Ti4MoNi (P4/mmm)

The starting structure is a calculated one from the Alexandria database (agm005932467).

We optimised the atoms and lattice with plane-wave r2SCAN in VASP, keeping the symmetry. We then ran the hybrid HSE06 (VASP) on the result. For comparison we relaxed it with PBEsol (VASP) and the machine-learned potential SevenNet-0.

Computing times, on virtual CPUs of a shared AMD EPYC server
Method | k-points | One run
r2SCAN (VASP) | 13×13×4 | not given
r2SCAN (GPAW) | 13×13×4 | 3.5 min on 8 CPUs
PBEsol (VASP) | 13×13×4 | not given
mBEEF (VASP) | 13×13×4 | not given
HSE06 (VASP) | 12×12×4 | not given
SevenNet-0 | n/a | under 1 s on 1 CPU
One run is the wall time to compute the 6-atom cell from scratch, at fixed geometry with those k-points, plus any analysis of its bands, orbitals and charges, which differs between methods. HSE06 (VASP) takes its exact exchange from every second k-point along each axis.

The properties listed below are for a state with no moment on Ni. HSE06 tends to make a metal's bands too wide and its moments too large, so a GGA is often nearer to measurement. The density of states is a broadened average over interpolated bands, and can be 20% or more from the value at the Fermi level itself.

Method | Formation energy (eV/atom) | Volume per atom (Å³) | Bulk modulus (GPa) | Density of states at E_F (states/eV per atom)
r2SCAN | −0.126 | 15.34 | n/a | 1.39
HSE06 | n/a | n/a | n/a | 1.00
PBEsol | −0.158 | 14.86 | n/a | 1.35
SevenNet-0 | −0.308 | 15.39 | 146 | n/a

It has no band gap in r2SCAN, and the states at the Fermi level are mainly Ti d. It has none in HSE06 either.

At 0 K, PBEsol finds a vibration that is very soft or unstable.

The crystal is tetragonal (P4/mmm). Its primitive cell in JSON:
{"lattice_angstrom": [[3.12, 0.0, 0.0], [0.0, 3.12, 0.0], [0.0, 0.0, 9.457]], "species": ["Ti", "Ti", "Ti", "Ti", "Ni", "Mo"], "fractional": [[0.0, 0.0, 0.3474], [0.0, 0.0, 0.6526], [0.5, 0.5, 0.1614], [0.5, 0.5, 0.8386], [0.5, 0.5, 0.5], [0.0, 0.0, 0.0]]}